Relaxed structures: HgZn2Sn3P6

In HgZn2Sn3P6, one Sn atom in 6 (site 2 of 2) was replaced by Ga, Nb or In. All runs used one cell of 24 atoms, in which the atoms and the lattice relaxed.

Ga substituting for Sn (site 2 of 2) in HgZn2Sn3P6 (P-4m2), 1 in 6, spin-polarized, relaxed in PBE (VASP):
{"group": "I-42m", "cell": {"a": 5.707, "c": 34.948}, "sites": [["Ga", "2a", 0, 0, 0], ["Hg", "4d", 0, 0.5, 0.25], ["P", "8i", 0.2393, 0.2393, 0.9586], ["P", "8i", 0.2491, 0.2491, 0.6156], ["P", "8i", 0.2495, 0.2495, 0.7952], ["Sn", "2b", 0, 0, 0.5], ["Sn", "4e", 0, 0, 0.1597], ["Sn", "4e", 0, 0, 0.3399], ["Zn", "8h", 0, 0.5, 0.0777]]}

Nb substituting for Sn (site 2 of 2) in HgZn2Sn3P6 (P-4m2), 1 in 6, spin-polarized, relaxed in PBE (VASP):
{"group": "I-42m", "cell": {"a": 5.783, "c": 34.433}, "sites": [["Hg", "4d", 0, 0.5, 0.25], ["Nb", "2a", 0, 0, 0], ["P", "8i", 0.2389, 0.2389, 0.9582], ["P", "8i", 0.2485, 0.2485, 0.6159], ["P", "8i", 0.2491, 0.2491, 0.7949], ["Sn", "2b", 0, 0, 0.5], ["Sn", "4e", 0, 0, 0.1604], ["Sn", "4e", 0, 0, 0.339], ["Zn", "8h", 0, 0.5, 0.0795]]}

In substituting for Sn (site 2 of 2) in HgZn2Sn3P6 (P-4m2), 1 in 6, spin-polarized, relaxed in PBE (VASP):
{"group": "I-42m", "cell": {"a": 5.754, "c": 35.08}, "sites": [["Hg", "4d", 0, 0.5, 0.25], ["In", "2a", 0, 0, 0], ["P", "8i", 0.2483, 0.2483, 0.4559], ["P", "8i", 0.2485, 0.2485, 0.1172], ["P", "8i", 0.249, 0.249, 0.2946], ["Sn", "2b", 0, 0, 0.5], ["Sn", "4e", 0, 0, 0.1614], ["Sn", "4e", 0, 0, 0.3394], ["Zn", "8h", 0, 0.5, 0.0798]]}
